Relaxed structures: ZnSiP2

Biaxial strain was applied to ZnSiP2 in the (001) plane. Positive strain is tensile. The atoms and the rest of the lattice relaxed, so that the only stress is the imposed one.

ZnSiP2 (I-42d), -1.6% biaxial strain in the (001) plane, relaxed in HSE06 (our DFT code):
{"group": "I-42d", "cell": {"a": 5.317, "c": 10.619}, "sites": [["P", "8d", 0.2314, 0.75, 0.625], ["Si", "4b", 0, 0, 0.5], ["Zn", "4a", 0, 0, 0]]}

ZnSiP2 (I-42d), -1.6% biaxial strain in the (001) plane, relaxed in PBEsol (VASP):
{"group": "I-42d", "cell": {"a": 5.27, "c": 10.607}, "sites": [["P", "8d", 0.2363, 0.75, 0.625], ["Si", "4b", 0, 0, 0.5], ["Zn", "4a", 0, 0, 0]]}

ZnSiP2 (I-42d), -1.6% biaxial strain in the (001) plane, relaxed in r2SCAN (our DFT code):
{"group": "I-42d", "cell": {"a": 5.291, "c": 10.618}, "sites": [["P", "8d", 0.2344, 0.75, 0.625], ["Si", "4b", 0, 0, 0.5], ["Zn", "4a", 0, 0, 0]]}

ZnSiP2 (I-42d), -0.8% biaxial strain in the (001) plane, relaxed in HSE06 (our DFT code):
{"group": "I-42d", "cell": {"a": 5.36, "c": 10.542}, "sites": [["P", "8d", 0.2308, 0.75, 0.625], ["Si", "4b", 0, 0, 0.5], ["Zn", "4a", 0, 0, 0]]}

ZnSiP2 (I-42d), -0.8% biaxial strain in the (001) plane, relaxed in PBEsol (VASP):
{"group": "I-42d", "cell": {"a": 5.313, "c": 10.528}, "sites": [["P", "8d", 0.2358, 0.75, 0.625], ["Si", "4b", 0, 0, 0.5], ["Zn", "4a", 0, 0, 0]]}

ZnSiP2 (I-42d), -0.8% biaxial strain in the (001) plane, relaxed in r2SCAN (our DFT code):
{"group": "I-42d", "cell": {"a": 5.334, "c": 10.543}, "sites": [["P", "8d", 0.2338, 0.75, 0.625], ["Si", "4b", 0, 0, 0.5], ["Zn", "4a", 0, 0, 0]]}

ZnSiP2 (I-42d), +0.8% biaxial strain in the (001) plane, relaxed in HSE06 (our DFT code):
{"group": "I-42d", "cell": {"a": 5.446, "c": 10.386}, "sites": [["P", "8d", 0.2294, 0.75, 0.625], ["Si", "4b", 0, 0, 0.5], ["Zn", "4a", 0, 0, 0]]}

ZnSiP2 (I-42d), +0.8% biaxial strain in the (001) plane, relaxed in PBEsol (VASP):
{"group": "I-42d", "cell": {"a": 5.399, "c": 10.367}, "sites": [["P", "8d", 0.2346, 0.75, 0.625], ["Si", "4b", 0, 0, 0.5], ["Zn", "4a", 0, 0, 0]]}

ZnSiP2 (I-42d), +0.8% biaxial strain in the (001) plane, relaxed in r2SCAN (our DFT code):
{"group": "I-42d", "cell": {"a": 5.42, "c": 10.39}, "sites": [["P", "8d", 0.2325, 0.75, 0.625], ["Si", "4b", 0, 0, 0.5], ["Zn", "4a", 0, 0, 0]]}

ZnSiP2 (I-42d), +1.6% biaxial strain in the (001) plane, relaxed in HSE06 (our DFT code):
{"group": "I-42d", "cell": {"a": 5.489, "c": 10.306}, "sites": [["P", "8d", 0.2286, 0.75, 0.625], ["Si", "4b", 0, 0, 0.5], ["Zn", "4a", 0, 0, 0]]}

ZnSiP2 (I-42d), +1.6% biaxial strain in the (001) plane, relaxed in PBEsol (VASP):
{"group": "I-42d", "cell": {"a": 5.441, "c": 10.284}, "sites": [["P", "8d", 0.2339, 0.75, 0.625], ["Si", "4b", 0, 0, 0.5], ["Zn", "4a", 0, 0, 0]]}

ZnSiP2 (I-42d), +1.6% biaxial strain in the (001) plane, relaxed in r2SCAN (our DFT code):
{"group": "I-42d", "cell": {"a": 5.463, "c": 10.311}, "sites": [["P", "8d", 0.2318, 0.75, 0.625], ["Si", "4b", 0, 0, 0.5], ["Zn", "4a", 0, 0, 0]]}

ZnSiP2 (I-42d), +1.6% biaxial strain in the (001) plane, other dimensions held, relaxed in HSE06 (our DFT code):
{"group": "I-42d", "cell": {"a": 5.489, "c": 10.465}, "sites": [["P", "8d", 0.2284, 0.75, 0.625], ["Si", "4b", 0, 0, 0.5], ["Zn", "4a", 0, 0, 0]]}

ZnSiP2 (I-42d), +1.6% biaxial strain in the (001) plane, other dimensions held, relaxed in PBEsol (VASP):
{"group": "I-42d", "cell": {"a": 5.441, "c": 10.447}, "sites": [["P", "8d", 0.2338, 0.75, 0.625], ["Si", "4b", 0, 0, 0.5], ["Zn", "4a", 0, 0, 0]]}

ZnSiP2 (I-42d), +1.6% biaxial strain in the (001) plane, other dimensions held, relaxed in r2SCAN (our DFT code):
{"group": "I-42d", "cell": {"a": 5.463, "c": 10.467}, "sites": [["P", "8d", 0.2317, 0.75, 0.625], ["Si", "4b", 0, 0, 0.5], ["Zn", "4a", 0, 0, 0]]}
